Computed properties of AuHg3 (Pm-3n)

AuHg3 was modelled from AuTl3 (Pm-3n) by replacing Tl by Hg.

We optimised the atoms and lattice with plane-wave r2SCAN in our DFT code, keeping the symmetry. For comparison we relaxed it with PBE (VASP), r2SCAN+SOC (our DFT code) and the machine-learned potential PET-OMat-S.

Computing times, on virtual CPUs of a shared Intel Xeon (Granite Rapids) server
Method | k-points | One run
r2SCAN (our DFT code) | 6×6×6 | 70 s on 1 CPU
r2SCAN (VASP) | 6×6×6 | not given
PBE (VASP) | 6×6×6 | not given
r2SCAN+SOC (our DFT code) | 6×6×6 | 2.2 min on 4 CPUs
PET-OMat-S | n/a | under 1 s on 1 CPU
One run is the wall time to compute the 8-atom cell from scratch, at fixed geometry with those k-points, plus any analysis of its bands, orbitals and charges, which differs between methods.

A machine-learned potential finds that this structure, once disturbed, distorts and gains at least 89 meV per atom. The density of states is a broadened average over interpolated bands, and can be 20% or more from the value at the Fermi level itself.

The crystal is cubic (Pm-3n). Its primitive cell in POSCAR format:
AuHg3
1.0
5.6147 0 0
0 5.6147 0
0 0 5.6147
Au Hg
2 6
Direct
0.5 0.5 0.5
0 0 0
0 0.5 0.75
0.5 0.25 0
0.75 0 0.5
0 0.5 0.25
0.5 0.75 0
0.25 0 0.5

Property | Method and value
Formation energy (eV/atom) | r2SCAN gives 0.102, PBE gives 0.126, PET-OMat-S gives 0.136
Volume per atom (Å³) | r2SCAN gives 22.13, PBE gives 23.19, r2SCAN+SOC gives 21.54, PET-OMat-S gives 23.14
Density of states at E_F (states/eV per atom) | r2SCAN gives 0.31, PBE gives 0.34, r2SCAN+SOC gives 0.31

It has no band gap in r2SCAN. With 8×8×8 k-points in place of 6×6×6, r2SCAN gives a density of states at E_F of 0.35 states/eV per atom. Local-orbital optB88-vdW in the program SIESTA disagrees on the formation energy, giving −0.024 eV/atom.

At 0 K, PET-OMat-S finds it unstable, with imaginary vibration at the zone centre (down to 33i cm⁻¹). In r2SCAN it is unstable against its elements.